Relaxed structures: GeSb2Te4

Biaxial strain was applied to a sheet of GeSb2Te4 in its plane. Positive strain is tensile. Only the atoms relaxed in the strained cells.

A sheet of GeSb2Te4, +0.75% biaxial strain in its plane, relaxed in PBEsol (VASP):
7
Lattice="4.2234 0 0 -2.1117 3.6576 0 0 0 23.613" pbc="T T F"
Te 0 0 6.394
Sb 0 2.438 8.105
Te 2.112 1.219 10.086
Sb 0 0 12.078
Te 0 2.438 13.818
Ge 2.112 1.219 15.866
Te 0 0 17.26

A sheet of GeSb2Te4, +0.75% biaxial strain in its plane, relaxed in PBE (GPAW):
7
Lattice="4.29 0 0 -2.145 3.7152 0 0 0 23.613" pbc="T T F"
Te 0 0 6.324
Sb 0 2.477 8.032
Te 2.145 1.238 10.039
Sb 0 0 12.052
Te 0 2.477 13.785
Ge 2.145 1.238 15.988
Te 0 0 17.387

A sheet of GeSb2Te4, +1.5% biaxial strain in its plane, relaxed in PBEsol (VASP):
7
Lattice="4.2549 0 0 -2.1274 3.6848 0 0 0 23.613" pbc="T T F"
Te 0 0 6.435
Sb 0 2.457 8.132
Te 2.127 1.228 10.099
Sb 0 0 12.077
Te 0 2.457 13.802
Ge 2.127 1.228 15.839
Te 0 0 17.222

A sheet of GeSb2Te4, +1.5% biaxial strain in its plane, relaxed in PBE (GPAW):
7
Lattice="4.3219 0 0 -2.161 3.7429 0 0 0 23.613" pbc="T T F"
Te 0 0 6.363
Sb 0 2.495 8.057
Te 2.161 1.248 10.051
Sb 0 0 12.051
Te 0 2.495 13.769
Ge 2.161 1.248 15.965
Te 0 0 17.351

A sheet of GeSb2Te4, +3% biaxial strain in its plane, relaxed in PBEsol (VASP):
7
Lattice="4.3178 0 0 -2.1589 3.7393 0 0 0 23.613" pbc="T T F"
Te 0 0 6.513
Sb 0 2.493 8.184
Te 2.159 1.246 10.122
Sb 0 0 12.073
Te 0 2.493 13.767
Ge 2.159 1.246 15.795
Te 0 0 17.153
